Crystal record: LaGd2In3 (P4/mmm)

LaGd2In3 was derived from LaY2In3 (P4/mmm) by replacing Y by Gd.

How was it computed?
PBEsol: plane-wave DFT, gave the structure
PET-OMat-S: machine-learned potential, relaxed for itself
r2SCAN: meta-GGA DFT, relaxed for itself

Computing times, on virtual CPUs of a shared AMD EPYC server
Method | k-points | One run
PBEsol | 10×10×3 | 64 s on 2 CPUs
r2SCAN | 10×10×3 | 94 s on 2 CPUs
PET-OMat-S | n/a | under 1 s on 1 CPU
One run is the wall time to compute the 6-atom cell from scratch, at fixed geometry with those k-points, plus any analysis of its bands, orbitals and charges, which differs between methods.

The cell's proportions changed by 30% as it relaxed. PBEsol: Without U the 4f levels lie too near the Fermi level. r2SCAN: Without U the 4f levels lie too near the Fermi level. Bulk LaGd2In3 was computed with parallel spins. At its relaxed geometry under PBEsol, the lower of two antiparallel starts ends within 15 meV per magnetic atom, so the true order is left open.

Where are the atoms?
The crystal is tetragonal (P4/mmm). Its primitive cell in extended XYZ format, in Å:
6
Lattice="3.427 0 0 0 3.427 0 0 0 13.619" pbc="T T T"
Gd 0 0 4.599
Gd 0 0 9.02
In 1.714 1.714 6.809
In 1.714 1.714 2.383
In 1.714 1.714 11.236
La 0 0 0

What is known of its stability?
At 0 K, PBEsol finds no imaginary vibration at the zone centre.

What does the calculation predict?
Formation energy (eV/atom): PBEsol gives −0.552, PET-OMat-S gives −0.520, r2SCAN gives −0.611
Spin moment per atom (μB): PBEsol gives 2.46, r2SCAN gives 2.53
Volume per atom (Å³): PBEsol gives 26.66, PET-OMat-S gives 28.59, r2SCAN gives 27.88
Bulk modulus (GPa): PBEsol gives 56, PET-OMat-S gives 50, r2SCAN gives 53

It has no band gap in PBEsol, and the states at the Fermi level are mainly Gd d, In p and La d.